Relaxed structures: AuInBi

In AuInBi, every Au atom was replaced by Ni, Cu or Pd. Each began in the structure of AuInBi, and the atoms and the lattice relaxed within its symmetry.

AuInBi (P63mc), relaxed in AM05 (VASP):
{"group": "P6_3mc", "cell": {"a": 4.536, "c": 8.782}, "sites": [["Au", "2b", "1/3", "2/3", 0.0023], ["Bi", "2b", "1/3", "2/3", 0.355], ["In", "2a", 0, 0, 0.1178]]}

AuInBi (P63mc), relaxed in r2SCAN+rVV10 (our DFT code):
{"group": "P6_3mc", "cell": {"a": 4.513, "c": 8.911}, "sites": [["Au", "2b", "1/3", "2/3", 0.0016], ["Bi", "2b", "1/3", "2/3", 0.3533], ["In", "2a", 0, 0, 0.1202]]}

AuInBi (P63mc), relaxed in MS-B86bl (VASP):
{"group": "P6_3mc", "cell": {"a": 4.548, "c": 8.857}, "sites": [["Au", "2b", "1/3", "2/3", 0.0026], ["Bi", "2b", "1/3", "2/3", 0.3557], ["In", "2a", 0, 0, 0.1169]]}

AuInBi (P63mc), relaxed in HSE06 (our DFT code):
{"group": "P6_3mc", "cell": {"a": 4.586, "c": 8.795}, "sites": [["Au", "2b", "1/3", "2/3", 0.0004], ["Bi", "2b", "1/3", "2/3", 0.3575], ["In", "2a", 0, 0, 0.1172]]}

NiInBi (P63mc), relaxed in PBEsol (our DFT code):
{"group": "P6_3mc", "cell": {"a": 4.321, "c": 8.058}, "sites": [["Bi", "2b", "1/3", "2/3", 0.3557], ["In", "2a", 0, 0, 0.1031], ["Ni", "2b", "1/3", "2/3", 0.0162]]}

NiInBi (P63mc), relaxed in AM05 (VASP):
{"group": "P6_3mc", "cell": {"a": 4.328, "c": 8.048}, "sites": [["Bi", "2b", "1/3", "2/3", 0.3559], ["In", "2a", 0, 0, 0.1025], ["Ni", "2b", "1/3", "2/3", 0.0167]]}

NiInBi (P63mc), relaxed in r2SCAN+rVV10 (our DFT code):
{"group": "P6_3mc", "cell": {"a": 4.336, "c": 8.05}, "sites": [["Bi", "2b", "1/3", "2/3", 0.3561], ["In", "2a", 0, 0, 0.1012], ["Ni", "2b", "1/3", "2/3", 0.0179]]}

NiInBi (P63mc), relaxed in MS-B86bl (VASP):
{"group": "P6_3mc", "cell": {"a": 4.357, "c": 8.077}, "sites": [["Bi", "2b", "1/3", "2/3", 0.3564], ["In", "2a", 0, 0, 0.1013], ["Ni", "2b", "1/3", "2/3", 0.0174]]}

NiInBi (P63mc), relaxed in HSE06 (our DFT code):
{"group": "P6_3mc", "cell": {"a": 4.366, "c": 7.989}, "sites": [["Bi", "2b", "1/3", "2/3", 0.3574], ["In", "2a", 0, 0, 0.1001], ["Ni", "2b", "1/3", "2/3", 0.0177]]}

CuInBi (P63mc), relaxed in PBEsol (our DFT code):
{"group": "P6_3mc", "cell": {"a": 4.384, "c": 8.378}, "sites": [["Bi", "2b", "1/3", "2/3", 0.358], ["Cu", "2b", "1/3", "2/3", 0.0048], ["In", "2a", 0, 0, 0.1123]]}

CuInBi (P63mc), relaxed in AM05 (VASP):
{"group": "P6_3mc", "cell": {"a": 4.402, "c": 8.344}, "sites": [["Bi", "2b", "1/3", "2/3", 0.3584], ["Cu", "2b", "1/3", "2/3", 0.0054], ["In", "2a", 0, 0, 0.1113]]}

CuInBi (P63mc), relaxed in r2SCAN+rVV10 (our DFT code):
{"group": "P6_3mc", "cell": {"a": 4.401, "c": 8.373}, "sites": [["Bi", "2b", "1/3", "2/3", 0.3585], ["Cu", "2b", "1/3", "2/3", 0.0053], ["In", "2a", 0, 0, 0.1113]]}

CuInBi (P63mc), relaxed in MS-B86bl (VASP):
{"group": "P6_3mc", "cell": {"a": 4.423, "c": 8.381}, "sites": [["Bi", "2b", "1/3", "2/3", 0.3585], ["Cu", "2b", "1/3", "2/3", 0.0065], ["In", "2a", 0, 0, 0.1101]]}

CuInBi (P63mc), relaxed in HSE06 (our DFT code):
{"group": "P6_3mc", "cell": {"a": 4.46, "c": 8.382}, "sites": [["Bi", "2b", "1/3", "2/3", 0.3607], ["Cu", "2b", "1/3", "2/3", 0.9999], ["In", "2a", 0, 0, 0.1145]]}

PdInBi (P63mc), relaxed in PBEsol (our DFT code):
{"group": "P6_3mc", "cell": {"a": 4.47, "c": 8.258}, "sites": [["Bi", "2b", "1/3", "2/3", 0.3537], ["In", "2a", 0, 0, 0.112], ["Pd", "2b", "1/3", "2/3", 0.0094]]}

PdInBi (P63mc), relaxed in AM05 (VASP):
{"group": "P6_3mc", "cell": {"a": 4.482, "c": 8.23}, "sites": [["Bi", "2b", "1/3", "2/3", 0.3544], ["In", "2a", 0, 0, 0.1108], ["Pd", "2b", "1/3", "2/3", 0.0098]]}

PdInBi (P63mc), relaxed in r2SCAN+rVV10 (our DFT code):
{"group": "P6_3mc", "cell": {"a": 4.477, "c": 8.29}, "sites": [["Bi", "2b", "1/3", "2/3", 0.3528], ["In", "2a", 0, 0, 0.112], ["Pd", "2b", "1/3", "2/3", 0.0103]]}

PdInBi (P63mc), relaxed in MS-B86bl (VASP):
{"group": "P6_3mc", "cell": {"a": 4.51, "c": 8.271}, "sites": [["Bi", "2b", "1/3", "2/3", 0.3551], ["In", "2a", 0, 0, 0.1092], ["Pd", "2b", "1/3", "2/3", 0.0108]]}

PdInBi (P63mc), relaxed in HSE06 (our DFT code):
{"group": "P6_3mc", "cell": {"a": 4.528, "c": 8.194}, "sites": [["Bi", "2b", "1/3", "2/3", 0.3558], ["In", "2a", 0, 0, 0.1085], ["Pd", "2b", "1/3", "2/3", 0.0108]]}

CuInBi (P63mc), held on the lattice of AuInBi, relaxed in r2SCAN (our DFT code):
{"group": "P6_3mc", "cell": {"a": 4.537, "c": 8.999}, "sites": [["Bi", "2b", "1/3", "2/3", 0.3697], ["Cu", "2b", "1/3", "2/3", 0.0041], ["In", "2a", 0, 0, 0.1013]]}

CuInBi (P63mc), held on the lattice of AuInBi, relaxed in PBEsol (our DFT code):
{"group": "P6_3mc", "cell": {"a": 4.526, "c": 8.801}, "sites": [["Bi", "2b", "1/3", "2/3", 0.364], ["Cu", "2b", "1/3", "2/3", 0.0076], ["In", "2a", 0, 0, 0.1035]]}

CuInBi (P63mc), held on the lattice of AuInBi, relaxed in AM05 (VASP):
{"group": "P6_3mc", "cell": {"a": 4.536, "c": 8.781}, "sites": [["Bi", "2b", "1/3", "2/3", 0.3641], ["Cu", "2b", "1/3", "2/3", 0.0089], ["In", "2a", 0, 0, 0.1022]]}

CuInBi (P63mc), held on the lattice of AuInBi, relaxed in r2SCAN+rVV10 (our DFT code):
{"group": "P6_3mc", "cell": {"a": 4.512, "c": 8.912}, "sites": [["Bi", "2b", "1/3", "2/3", 0.3668], ["Cu", "2b", "1/3", "2/3", 0.0049], ["In", "2a", 0, 0, 0.1033]]}

CuInBi (P63mc), held on the lattice of AuInBi, relaxed in MS-B86bl (VASP):
{"group": "P6_3mc", "cell": {"a": 4.547, "c": 8.859}, "sites": [["Bi", "2b", "1/3", "2/3", 0.3665], ["Cu", "2b", "1/3", "2/3", 0.0037], ["In", "2a", 0, 0, 0.1049]]}

CuInBi (P63mc), held on the lattice of AuInBi, relaxed in HSE06 (our DFT code):
{"group": "P6_3mc", "cell": {"a": 4.585, "c": 8.798}, "sites": [["Bi", "2b", "1/3", "2/3", 0.368], ["Cu", "2b", "1/3", "2/3", 0.0005], ["In", "2a", 0, 0, 0.1066]]}
